Relaxed structures: AuSn

The crystal structure of AuSn was changed from P63/mmc to Cmcm, P21/m or CsCl type. The composition was held, and the atoms and the lattice relaxed within each structure's symmetry.

AuSn (Cmcm), relaxed in r2SCAN (doubtful: two programs disagree under PBEsol):
{"group": "Cmcm", "cell": {"a": 4.072, "b": 10.989, "c": 3.959}, "sites": [["Au", "4c", 0, 0.0994, 0.25], ["Sn", "4c", 0, 0.3559, 0.25]]}

AuSn (Cmcm), relaxed in PBEsol (doubtful: two programs disagree under PBEsol):
{"group": "Cmcm", "cell": {"a": 3.925, "b": 10.665, "c": 4.105}, "sites": [["Au", "4c", 0, 0.094, 0.75], ["Sn", "4c", 0, 0.3568, 0.75]]}

AuSn (P21/m), relaxed in r2SCAN (doubtful: two programs disagree under PBEsol):
{"group": "P2_1/m", "cell": {"a": 4.332, "b": 3.773, "c": 5.555, "beta": 102.4}, "sites": [["Au", "2e", 0.1768, 0.25, 0.2014], ["Sn", "2e", 0.3073, 0.25, 0.7146]]}
